Crystal record: MgNbOsAl (F-43m)

This crystal was built from MgNbRuAl (F-43m) by replacing Ru by Os.

Structure relaxed by PBEsol in the program VASP. Relaxed separately: the hybrid HSE06 (VASP), the machine-learned potential PET-OMat-S and r2SCAN (VASP).

Computing times, on virtual CPUs of a shared Intel Xeon server
Method | k-points | One run
PBEsol (VASP) | 8×8×8 | not given
r2SCAN (VASP) | 8×8×8 | not given
PBE0 (Quantum ESPRESSO) | 5×5×5 | 11 min on 16 CPUs
HSE06 (VASP) | 4×4×4 | not given
RPA@r2SCAN (VASP) | n/a | not given
PET-OMat-S | n/a | under 1 s on 1 CPU
PBEsol+DMFT (w2dynamics) | 16×16×16 | not given
One run is the wall time to compute the 4-atom cell from scratch, at fixed geometry with those k-points, plus any analysis of its bands, orbitals and charges, which differs between methods. Semilocal runs correct the energies, forces and stresses of HSE06 (VASP) for a coarse k-mesh, and a single run's time leaves them out. The RPA's time for a cell covers about twenty starts of its program, on the primitive cell and several k-meshes, which count as one run. DMFT's k-points and times are for primitive cells, which can have fewer atoms, and one run covers its bands and all the iterations of its loop.

Spin-orbit coupling is left out of the properties listed below, though the crystal holds Os. The HSE06 k-mesh is coarse, which can put its gap about 0.05 eV off.

The crystal is cubic, F-43m (No. 216), with a = 6.261 Å. Its sites are Mg 4a (0, 0, 0); Al 4d (1/4, 1/4, 3/4); Nb 4c (1/4, 1/4, 1/4); Os 4b (0, 0, 1/2).

At 0 K, PBEsol finds no imaginary vibration at the zone centre. The RPA's numerical error is about 5 meV per atom in a crystal with a clear gap and 15 in one without, or at times three times that, so it doesn't resolve smaller differences. In RPA@r2SCAN (VASP), at the PBEsol geometry and so with some strain energy, this crystal's formation energy from the elements is −0.322 eV/atom.

Property | Method and value
Band gap (eV) | PBEsol gives 0.26, HSE06 gives 0.81, r2SCAN gives 0.45
Formation energy (eV/atom) | PBEsol gives −0.299, HSE06 gives −0.443, PET-OMat-S gives −0.305, r2SCAN gives −0.404
Volume per atom (Å³) | PBEsol gives 15.34, HSE06 gives 15.33, PET-OMat-S gives 15.83, r2SCAN gives 15.48
Bulk modulus (GPa) | PBEsol gives 183, PET-OMat-S gives 170, r2SCAN gives 184
Harmonic-mean electron mass (m_e) | HSE06 gives 0.318, r2SCAN gives 0.310
Shear modulus (GPa) | PBEsol gives 81, PET-OMat-S gives 74, r2SCAN gives 85
Debye temperature from elasticity (K) | PBEsol gives 402, PET-OMat-S gives 386, r2SCAN gives 412
Highest TO phonon at Γ (cm⁻¹) | PBEsol gives 367, PET-OMat-S gives 349, r2SCAN gives 369

PBE0 typically makes a semiconductor's gap 0.5 eV too wide. The hybrid PBE0 in the program Quantum ESPRESSO disagrees on the band gap, giving 1.46 eV. Dynamical mean-field theory (PBEsol+DMFT in w2dynamics; U = 3 eV and J = 0.48 eV on Nb d) describes the paramagnet at 600 K. Such results depend on U and J, and a gap is typically 0.6 eV off. The paramagnet is an insulator, whose states are 37% Nb d just below the gap and 72% just above. It has a gap of about 0.3 eV and no large unscreened d moment.